Relaxed structures: Sc4AgCu2Zn

In Sc4AgCu2Zn, every Ag atom was replaced by Li, Cd or Au. Each began in the structure of Sc4AgCu2Zn, and the atoms and the lattice relaxed within its symmetry.

Sc4AgCu2Zn (R-3m), relaxed in PBEsol (our DFT code):
{"group": "R-3m", "cell": {"a": 4.634, "c": 22.757}, "sites": [["Ag", "3a", 0, 0, 0], ["Cu", "6c", 0, 0, 0.2483], ["Sc", "6c", 0, 0, 0.1266], ["Sc", "6c", 0, 0, 0.3767], ["Zn", "3b", 0, 0, 0.5]]}

Sc4AgCu2Zn (R-3m), relaxed in WC (GPAW):
{"group": "R-3m", "cell": {"a": 4.639, "c": 22.779}, "sites": [["Ag", "3a", 0, 0, 0], ["Cu", "6c", 0, 0, 0.2483], ["Sc", "6c", 0, 0, 0.1266], ["Sc", "6c", 0, 0, 0.3767], ["Zn", "3b", 0, 0, 0.5]]}

Sc4AgCu2Zn (R-3m), relaxed in r2SCAN+SOC (our DFT code):
{"group": "R-3m", "cell": {"a": 4.675, "c": 22.952}, "sites": [["Ag", "3a", 0, 0, 0], ["Cu", "6c", 0, 0, 0.2484], ["Sc", "6c", 0, 0, 0.1266], ["Sc", "6c", 0, 0, 0.3767], ["Zn", "3b", 0, 0, 0.5]]}

Sc4AgCu2Zn (R-3m), relaxed in HSE06 (our DFT code):
{"group": "R-3m", "cell": {"a": 4.712, "c": 23.121}, "sites": [["Ag", "3a", 0, 0, 0], ["Cu", "6c", 0, 0, 0.2484], ["Sc", "6c", 0, 0, 0.1263], ["Sc", "6c", 0, 0, 0.3764], ["Zn", "3b", 0, 0, 0.5]]}

Sc4AgCu2Zn (R-3m), relaxed in LDA (SIESTA):
{"group": "R-3m", "cell": {"a": 4.556, "c": 22.395}, "sites": [["Ag", "3a", 0, 0, 0], ["Cu", "6c", 0, 0, 0.2473], ["Sc", "6c", 0, 0, 0.1265], ["Sc", "6c", 0, 0, 0.3768], ["Zn", "3b", 0, 0, 0.5]]}

Sc4LiCu2Zn (R-3m), relaxed in PBEsol (our DFT code) (doubtful: two programs disagree under PBEsol):
{"group": "R-3m", "cell": {"a": 4.62, "c": 22.748}, "sites": [["Cu", "6c", 0, 0, 0.2523], ["Li", "3a", 0, 0, 0], ["Sc", "6c", 0, 0, 0.1268], ["Sc", "6c", 0, 0, 0.377], ["Zn", "3b", 0, 0, 0.5]]}

Sc4LiCu2Zn (R-3m), relaxed in r2SCAN+SOC (our DFT code):
{"group": "R-3m", "cell": {"a": 4.661, "c": 22.989}, "sites": [["Cu", "6c", 0, 0, 0.2526], ["Li", "3a", 0, 0, 0], ["Sc", "6c", 0, 0, 0.1272], ["Sc", "6c", 0, 0, 0.3773], ["Zn", "3b", 0, 0, 0.5]]}

Sc4LiCu2Zn (R-3m), relaxed in LDA (SIESTA):
{"group": "R-3m", "cell": {"a": 4.539, "c": 22.291}, "sites": [["Cu", "6c", 0, 0, 0.2513], ["Li", "3a", 0, 0, 0], ["Sc", "6c", 0, 0, 0.1264], ["Sc", "6c", 0, 0, 0.3765], ["Zn", "3b", 0, 0, 0.5]]}

Sc4CdCu2Zn (R-3m), relaxed in PBEsol (our DFT code):
{"group": "R-3m", "cell": {"a": 4.677, "c": 22.929}, "sites": [["Cd", "3a", 0, 0, 0], ["Cu", "6c", 0, 0, 0.2513], ["Sc", "6c", 0, 0, 0.129], ["Sc", "6c", 0, 0, 0.3792], ["Zn", "3b", 0, 0, 0.5]]}

Sc4CdCu2Zn (R-3m), relaxed in r2SCAN+SOC (our DFT code):
{"group": "R-3m", "cell": {"a": 4.718, "c": 23.14}, "sites": [["Cd", "3a", 0, 0, 0], ["Cu", "6c", 0, 0, 0.2513], ["Sc", "6c", 0, 0, 0.129], ["Sc", "6c", 0, 0, 0.3793], ["Zn", "3b", 0, 0, 0.5]]}

Sc4CdCu2Zn (R-3m), relaxed in LDA (SIESTA):
{"group": "R-3m", "cell": {"a": 4.597, "c": 22.542}, "sites": [["Cd", "3a", 0, 0, 0], ["Cu", "6c", 0, 0, 0.2503], ["Sc", "6c", 0, 0, 0.129], ["Sc", "6c", 0, 0, 0.3793], ["Zn", "3b", 0, 0, 0.5]]}

Sc4AuCu2Zn (R-3m), relaxed in PBEsol (our DFT code):
{"group": "R-3m", "cell": {"a": 4.624, "c": 22.737}, "sites": [["Au", "3a", 0, 0, 0], ["Cu", "6c", 0, 0, 0.2457], ["Sc", "6c", 0, 0, 0.1254], ["Sc", "6c", 0, 0, 0.3757], ["Zn", "3b", 0, 0, 0.5]]}

Sc4AuCu2Zn (R-3m), relaxed in WC (GPAW):
{"group": "R-3m", "cell": {"a": 4.629, "c": 22.784}, "sites": [["Au", "3a", 0, 0, 0], ["Cu", "6c", 0, 0, 0.2455], ["Sc", "6c", 0, 0, 0.1254], ["Sc", "6c", 0, 0, 0.3758], ["Zn", "3b", 0, 0, 0.5]]}

Sc4AuCu2Zn (R-3m), relaxed in r2SCAN+SOC (our DFT code):
{"group": "R-3m", "cell": {"a": 4.659, "c": 22.918}, "sites": [["Au", "3a", 0, 0, 0], ["Cu", "6c", 0, 0, 0.2448], ["Sc", "6c", 0, 0, 0.1249], ["Sc", "6c", 0, 0, 0.3753], ["Zn", "3b", 0, 0, 0.5]]}

Sc4AuCu2Zn (R-3m), relaxed in HSE06 (our DFT code):
{"group": "R-3m", "cell": {"a": 4.696, "c": 23.065}, "sites": [["Au", "3a", 0, 0, 0], ["Cu", "6c", 0, 0, 0.2459], ["Sc", "6c", 0, 0, 0.1248], ["Sc", "6c", 0, 0, 0.3751], ["Zn", "3b", 0, 0, 0.5]]}

Sc4AuCu2Zn (R-3m), relaxed in LDA (SIESTA):
{"group": "R-3m", "cell": {"a": 4.545, "c": 22.379}, "sites": [["Au", "3a", 0, 0, 0], ["Cu", "6c", 0, 0, 0.2456], ["Sc", "6c", 0, 0, 0.1257], ["Sc", "6c", 0, 0, 0.3761], ["Zn", "3b", 0, 0, 0.5]]}
